Hexagonal Pb2CGe from first principles

Pb2CGe was derived from Si2CGe (P63mc; itself made from SiC by substitution) by replacing Si by Pb.

Structure relaxed by PBE in the program GPAW. Relaxed separately: the machine-learned potential PET-OMat-S.

Computing times, on virtual CPUs of a shared server
Method | k-points | One run
PBE (GPAW) | 11×11×3 | 2.4 min on 2 CPUs
LAK (VASP) | 11×11×3 | not given
PET-OMat-S | n/a | under 1 s on 1 CPU
One run is the wall time to compute the 8-atom cell from scratch, at fixed geometry with those k-points, plus any analysis of its bands, orbitals and charges, which differs between methods.

The density of states is a broadened average over interpolated bands, and can be 20% or more from the value at the Fermi level itself. The formation energy's elemental references include diamond-cubic C.

Property | PBE | PET-OMat-S
Formation energy (eV/atom) | 0.988 | 0.984
Volume per atom (Å³) | 25.72 | 26.13
Bulk modulus (GPa) | n/a | 46
Density of states at E_F (states/eV per atom) | 0.38 | n/a

It has no band gap in PBE, and the states at the Fermi level are mainly Pb p, C p and Ge p.

At 0 K, PET-OMat-S finds no imaginary vibration in a supercell of 32 atoms. In PBE it is unstable against its elements.

The crystal is hexagonal (P63mc). Its primitive cell in POSCAR format:
Pb2CGe
1.0
4.1022 0 0
-2.0511 3.5526 0
0 0 14.1173
C Pb Ge
2 4 2
Direct
0.6667 0.3333 0.7499
0.3333 0.6667 0.2499
0.6667 0.3333 0.9153
0.3333 0.6667 0.4153
0 0 0.7044
0 0 0.2044
0 0 0.5064
0 0 0.0064